Computed properties of BaSr2Y (P4/mmm)

BaSr2Y was modelled from BaCa2Y (P4/mmm) by replacing Ca by Sr.

We optimised the atoms and lattice with plane-wave r2SCAN in our DFT code, keeping the symmetry. For comparison we relaxed it with the hybrid HSE06 (our DFT code).

Computing times, on virtual CPUs of a shared AMD EPYC server
Method | k-points | One run
r2SCAN (our DFT code) | 9×9×4 | 35 s on 1 CPU
r2SCAN+SOC (our DFT code) | 9×9×4 | 3.3 min on 2 CPUs
rMS-RPBEl (VASP) | 9×9×4 | not given
HSE03 (our DFT code) | 7×7×3 | 35 s on 2 CPUs
HSE06 (our DFT code) | 7×7×3 | 34 s on 2 CPUs
One run is the wall time to compute the 4-atom cell from scratch, at fixed geometry with those k-points, plus any analysis of its bands, orbitals and charges, which differs between methods.

The plasma energy is the unscreened one, from the bands' slopes on the Fermi surface, which was sampled on a fine grid of its own, and not on the k-mesh. It is not the plasmon's energy, which is shifted by transitions between bands. Among metals that have been measured, Drude fits to optical data mostly come within 10% of such values for simple and noble metals. They are up to about 40% lower for transition metals and their compounds, and lower still for strongly correlated ones. The mean over directions is a root mean square. The product ρλ of resistivity and mean free path follows from the Fermi surface alone, which was sampled on a fine grid of its own, and not on the k-mesh. It assumes one mean free path λ for all electrons, and gives neither ρ nor λ by itself. The smaller it is, the less resistivity a thin film's or wire's surfaces add. As a guide to real films it is rough: among metals that have been measured, fits to resistivity against thickness match it for some, and are larger for most, at times tenfold. The mean over directions is a harmonic one, and can be far from the value in any one direction: here the values in the basal plane and along c differ by a factor of up to 2.1. HSE06 tends to make a metal's bands too wide and its moments too large, so a GGA is often nearer to measurement.

The crystal is tetragonal (P4/mmm). Its primitive cell in POSCAR format:
BaSr2Y
1.0
4.3748 0 0
0 4.3748 0
0 0 10.4969
Sr Y Ba
2 1 1
Direct
0.5 0.5 0.2906
0.5 0.5 0.7094
0 0 0.5
0 0 0

Method | Formation energy (eV/atom) | Volume per atom (Å³) | Drude plasma energy (mean over directions), in eV | Resistivity times mean free path, ρλ (mean over directions), in 10⁻¹⁶ Ω m²
r2SCAN | 0.155 | 50.22 | 1.96 | 32.4
HSE06 | 0.158 | 50.69 | n/a | n/a

It has no band gap in r2SCAN. It has none in HSE03 or HSE06 either. PBEsol in our DFT code disagrees on the volume per atom, giving 46.23 Å³.

At 0 K, r2SCAN finds no imaginary vibration at the zone centre, though the machine-learned potential MACE-MPA-0 finds a vibration that is very soft or unstable. In r2SCAN it is unstable against its elements.